Relaxed structures: Sr3Ta2O7

One point defect at a time was put into Sr3Ta2O7: O vacancy (site 3 of 3); Ta vacancy; B interstitial. The perfect cell has 24 atoms. Its lattice was held, and the atoms relaxed.

Sr3Ta2O7 (I4/mmm), relaxed in r2SCAN:
{"group": "I4/mmm", "cell": {"a": 4.012, "c": 20.784}, "sites": [["O", "2b", 0, 0, 0.5], ["O", "4e", 0, 0, 0.3032], ["O", "8g", 0, 0.5, 0.097], ["Sr", "2a", 0, 0, 0], ["Sr", "4e", 0, 0, 0.1867], ["Ta", "4e", 0, 0, 0.4026]]}

Sr3Ta2O7 (I4/mmm), relaxed in PBEsol:
{"group": "I4/mmm", "cell": {"a": 3.999, "c": 20.646}, "sites": [["O", "2b", 0, 0, 0.5], ["O", "4e", 0, 0, 0.3026], ["O", "8g", 0, 0.5, 0.0972], ["Sr", "2a", 0, 0, 0], ["Sr", "4e", 0, 0, 0.1866], ["Ta", "4e", 0, 0, 0.4022]]}

A neutral O vacancy (site 3 of 3) in Sr3Ta2O7 (I4/mmm), 24-atom cell, relaxed in r2SCAN:
23
Lattice="-4.0116 4.0116 0 -4.0116 -4.0116 0 2.0058 2.0058 10.3918" pbc="T T T"
Sr -4.011 -3.797 0.174
Sr -4.012 -0.215 0.174
O -4.012 -2.006 1.931
O -6.017 0 1.991
O -2.006 0 1.999
Ta -5.613 2.003 2.06
Ta -2.41 2.008 2.06
Sr -4.011 -0.266 3.799
Sr -0.001 0.266 3.799
O -5.945 1.988 4.038
O -2.078 2.024 4.038
O -3.855 -0.037 6.37
O -0.156 0.037 6.37
Sr -1.966 -1.943 6.491
Sr -2.045 1.943 6.491
O -2.006 4.012 8.109
Ta -4.034 -0.008 8.38
O -4.012 2.006 8.365
O 0 2.006 8.415
Ta -3.989 4.019 8.38
O -2.006 0 8.494
O -3.814 4.002 10.375
O -0.197 4.021 10.375

A neutral O vacancy (site 3 of 3) in Sr3Ta2O7 (I4/mmm), 24-atom cell, relaxed in PBEsol:
23
Lattice="-3.9989 3.9989 0 -3.9989 -3.9989 0 1.9995 1.9995 10.323" pbc="T T T"
O -5.782 2.011 0.004
O -2.216 1.988 0.004
Sr -3.998 -3.815 0.154
Sr -3.999 -0.184 0.154
O -3.999 -1.999 1.905
O -5.998 0 1.979
O -1.999 0 2.024
Ta -5.655 1.997 2.045
Ta -2.342 2.001 2.045
Sr -4.001 -0.245 3.783
Sr 0.002 0.245 3.783
O -5.939 1.963 4.019
O -2.059 2.035 4.019
O -3.814 -0.012 6.299
O -0.185 0.012 6.299
Sr -1.962 -1.922 6.454
Sr -2.036 1.922 6.454
O -1.999 3.999 8.051
Ta -4.018 -0.006 8.312
O -3.999 1.999 8.329
O 0 1.999 8.328
Ta -3.98 4.005 8.312
O -1.999 0 8.462

A neutral Ta vacancy in Sr3Ta2O7 (I4/mmm), 24-atom cell, relaxed in r2SCAN:
23
Lattice="-4.0116 4.0116 0 -4.0116 -4.0116 0 2.0058 2.0058 10.3918" pbc="T T T"
O -5.988 -1.774 0.133
O -6.07 1.6 0.265
O -2.024 -0.002 1.831
Ta -2.045 -1.965 2.036
O -4.024 1.993 2.075
Ta -2.042 2.061 2.059
O -4.045 -1.969 2.167
O -6.05 -0.029 2.396
Sr -0.126 0.007 3.896
Sr -3.996 0.032 3.959
O -2.067 1.709 4.018
O -1.97 -1.818 4.069
O -3.566 4.02 6.039
O -4.088 -0.153 6.333
Sr -2.148 -2.108 6.642
Sr -2.108 2.134 6.646
O -4.08 1.947 8.243
Ta -4.022 0.02 8.277
O -2.112 0.077 8.42
O -1.931 4.031 8.526
O -0.005 2.128 8.581
Sr -1.959 -1.924 10.036
Sr -2.077 2.075 10.064

A neutral Ta vacancy in Sr3Ta2O7 (I4/mmm), 24-atom cell, relaxed in PBEsol:
23
Lattice="-3.9989 3.9989 0 -3.9989 -3.9989 0 1.9995 1.9995 10.323" pbc="T T T"
O -5.984 -1.733 0.126
O -6.039 1.548 0.261
O -2.034 0 1.788
Ta -2.033 -1.962 2.028
O -4.034 -1.973 2.145
O -4.015 1.998 2.08
Ta -2.033 2.055 2.052
O -6.023 -0.026 2.422
Sr -3.96 0.019 3.932
Sr -0.135 0.007 3.869
O -2.056 1.67 4.003
O -1.985 -1.773 4.052
O -3.511 4 5.983
O -4.072 -0.184 6.283
Sr -2.164 -2.113 6.59
Sr -2.11 2.142 6.595
O -4.092 1.954 8.15
Ta -4.01 0.025 8.224
O -2.1 0.104 8.382
O 0.006 2.12 8.544
O -1.935 4.013 8.473
Sr -1.938 -1.908 9.958
Sr -2.068 2.073 9.997

A neutral B interstitial in Sr3Ta2O7 (I4/mmm), 24-atom cell, relaxed in r2SCAN:
25
Lattice="-4.0116 4.0116 0 -4.0116 -4.0116 0 2.0058 2.0058 10.3918" pbc="T T T"
O -6.088 -0.056 1.684
O -4.011 -1.864 1.769
O -3.934 1.85 1.817
O -1.782 0.024 1.909
Ta -1.943 1.985 1.912
Ta -5.962 1.991 2.05
Sr -3.946 0.046 3.813
Sr -3.953 3.887 3.829
O -2.116 2.054 3.865
B -2.409 -2.063 4.041
O -3.44 -2.047 4.987
Sr -1.72 1.993 6.277
O -3.904 0.327 6.376
O -3.899 3.631 6.405
Sr -5.772 1.991 6.619
O 0.161 1.993 8.113
Ta -3.875 0.006 8.277
O -1.891 0.035 8.297
Ta -3.877 3.982 8.318
O -1.884 3.955 8.326
O -3.936 1.984 8.639
O 0.067 3.793 10.245
O 0.01 0.18 10.256
Sr -1.915 1.984 10.35
Sr -5.972 1.997 10.383

A neutral B interstitial in Sr3Ta2O7 (I4/mmm), 24-atom cell, relaxed in PBEsol:
25
Lattice="-3.9989 3.9989 0 -3.9989 -3.9989 0 1.9995 1.9995 10.323" pbc="T T T"
O -6.066 -0.05 1.681
O -3.99 -1.858 1.801
O -3.924 1.845 1.79
O -1.775 0.018 1.907
Ta -1.933 1.978 1.903
Ta -5.938 1.986 2.015
Sr -3.927 0.057 3.785
Sr -3.931 3.868 3.796
O -2.14 2.044 3.862
B -2.403 -2.055 4.028
O -3.44 -2.042 4.955
Sr -1.729 1.993 6.234
O -3.915 0.329 6.31
O -3.866 3.605 6.344
Sr -5.744 1.987 6.58
O 0.167 1.986 8.051
Ta -3.862 0.004 8.216
O -1.882 0.045 8.205
O -1.876 3.942 8.291
Ta -3.864 3.972 8.254
O -3.927 1.979 8.583
O -0.023 0.178 10.198
O 0.103 3.777 10.179
Sr -5.948 1.991 10.318
Sr -1.911 1.971 10.283
